SnPbGeSiO8 (P2)

This crystal was modelled from SnGe2SiO8 (P2; itself made from GeO2 by substitution) by replacing 50% of the Ge by Pb in an ordered pattern.

We optimised the atoms and lattice with plane-wave PBEsol in VASP, keeping the symmetry. We then ran the hybrid PBE0@PBE (GPAW) on the result. For comparison we relaxed it with the machine-learned potential SevenNet-l3i5.

Computing times, on virtual CPUs of a shared server
Method | k-points | One run
PBEsol (VASP) | 6×5×5 | not given
LAK (VASP) | 6×5×5 | not given
PBE0@PBE (GPAW) | 3×3×3 | 2.1 min on 4 CPUs
SevenNet-l3i5 | n/a | 1.4 s on 1 CPU
One run is the wall time to compute the 12-atom cell from scratch, at fixed geometry with those k-points, plus any analysis of its bands, orbitals and charges, which differs between methods.

Spin-orbit coupling is left out of the properties listed below, though the crystal holds Pb.

The crystal is monoclinic, P2 (No. 3), with a = 4.495 Å, b = 5.599 Å, c = 5.029 Å, β = 91.5°. Its sites are O 2e (0.738, 0.863, 0.174), 2e (0.254, 0.623, 0.306), 2e (0.227, 0.090, 0.359), 2e (0.709, 0.422, 0.160); Si 1c (1/2, 0.662, 0); Pb 1a (0, 0.160, 0); Ge 1b (0, 0.826, 1/2); Sn 1d (1/2, 0.354, 1/2). Si has 6 O at 1.77 to 1.93 Å; Sn has 6 O at 2.01 to 2.10 Å; Ge has 6 O at 1.90 to 2.00 Å.

At 0 K, SevenNet-l3i5 finds no imaginary vibration in a supercell of 48 atoms. Its PBEsol energy of mixing from SnGe2SiO8 and SnPb2SiO8 in the P2 structure is +52 meV/atom.

Property | Method and value
Band gap (eV) | PBEsol gives 0.88, PBE0@PBE gives 3.22
Formation energy (eV/atom) | PBEsol gives −1.691, SevenNet-l3i5 gives −1.517
Volume per atom (Å³) | PBEsol gives 10.54, SevenNet-l3i5 gives 10.94
Bulk modulus (GPa) | SevenNet-l3i5 gives 178
Harmonic-mean electron mass (m_e) | PBEsol gives 0.176

In PBEsol the gap is nearly direct; the valence edge is mainly O p.